Relaxed structures: HfTiO4

Films of HfTiO4 with (110) faces were cut to different thicknesses. Each has the bulk's composition, and bare surfaces. Indices refer to the conventional cell of the ordered crystal (I41md). On the tetragonal axes of the simpler crystal in which Ti and Hf aren't told apart, (110) is of the type {100}. The in-plane lattice was held at the bulk's, and all atoms relaxed.

The (110) surface of HfTiO4 (I41md), 4.7 Å film, relaxed in PBEsol (GPAW):
12
Lattice="5.641 0.0001 0 -2.2719 5.1632 0 0 0 17.2042" pbc="T T F"
O 2.203 0.519 6.514
O 3.749 2.964 6.508
Ti 3.441 1.454 7.465
Hf -0.449 3.966 7.467
O -0.274 1.959 8.146
O 1.437 4.628 8.246
O 2.573 2.047 8.958
O -1.41 4.54 9.058
Hf 0.687 1.384 9.737
Ti 2.305 4.035 9.739
O 4.885 0.383 10.696
O 1.067 3.101 10.69

The (110) surface of HfTiO4 (I41md), 7.1 Å film, relaxed in PBEsol (GPAW):
18
Lattice="5.641 0.0001 0 -2.2719 5.1632 0 0 0 19.5581" pbc="T T F"
O 2.402 0.415 6.453
O 3.846 2.897 6.478
Ti 3.564 1.402 7.446
Hf -0.327 3.899 7.454
O -0.228 1.915 8.151
O 1.474 4.568 8.342
O 2.554 2.078 8.896
O -1.466 4.562 8.92
Hf 0.842 1.291 9.779
Ti 2.525 3.87 9.779
O 4.766 0.496 10.638
O 0.873 3.175 10.662
O 3.587 3.189 11.216
O 1.845 0.563 11.408
Hf 3.7 1.271 12.104
Ti -0.152 3.827 12.112
O -0.587 2.365 13.105
O 1.103 4.687 13.08

The (110) surface of HfTiO4 (I41md), 9.4 Å film, relaxed in PBEsol (GPAW):
24
Lattice="5.641 0.0001 0 -2.2719 5.1632 0 0 0 21.912" pbc="T T F"
O 2.361 0.449 6.432
O 3.779 2.944 6.444
Ti 3.504 1.455 7.425
Hf -0.411 3.938 7.421
O -0.278 1.959 8.127
O 1.414 4.615 8.33
O 2.518 2.113 8.868
O -1.528 4.592 8.878
Hf 0.779 1.329 9.746
Ti 2.366 3.954 9.747
O 4.785 0.468 10.656
O 0.925 3.164 10.671
O 3.746 3.164 11.241
O 1.964 0.468 11.256
Hf 3.599 1.329 12.166
Ti -0.454 3.954 12.165
O -0.302 2.113 13.044
O 1.293 4.592 13.034
O -1.407 4.615 13.582
O 2.543 1.959 13.785
Ti 0.683 1.454 14.487
Hf 2.409 3.938 14.49
O 5.182 0.449 15.48
O 0.958 2.944 15.467
